Relaxed structures: NbWS4

One point defect at a time was put into NbWS4: W-on-Nb antisite; W interstitial. The perfect cell has 24 atoms. Its lattice was held, and the atoms relaxed.

A neutral W-on-Nb antisite in NbWS4 (P-6m2), 24-atom cell, relaxed in PBE+D3(BJ) (VASP):
{"group": "P-6m2", "cell": {"a": 6.449, "c": 11.991}, "sites": [["Nb", "3k", 0.0092, 0.5046, 0.5], ["S", "2g", 0, 0, 0.1291], ["S", "2h", "1/3", "2/3", 0.364], ["S", "6n", 0.3298, 0.1649, 0.3699], ["S", "6n", 0.5, 0.0001, 0.129], ["W", "1b", 0, 0, 0.5], ["W", "1c", "1/3", "2/3", 0], ["W", "3j", 0.3333, 0.1666, 0]]}

A neutral W interstitial in NbWS4 (P-6m2), 24-atom cell, relaxed in PBE+D3(BJ) (VASP):
{"group": "P3m1", "cell": {"a": 6.449, "c": 11.991}, "sites": [["Nb", "1a", 0, 0, 0.2633], ["Nb", "3d", 0.0051, 0.5026, 0.5208], ["S", "1b", "1/3", "2/3", 0.3851], ["S", "1b", "1/3", "2/3", 0.655], ["S", "1c", "2/3", "1/3", 0.1324], ["S", "1c", "2/3", "1/3", 0.8714], ["S", "3d", 0.1666, 0.3332, 0.8733], ["S", "3d", 0.1688, 0.3376, 0.1323], ["S", "3d", 0.3286, 0.1643, 0.651], ["S", "3d", 0.3349, 0.1675, 0.3891], ["W", "1a", 0, 0, 0.0013], ["W", "1a", 0, 0, 0.5213], ["W", "3d", 0.5014, 0.0029, 0.0019]]}
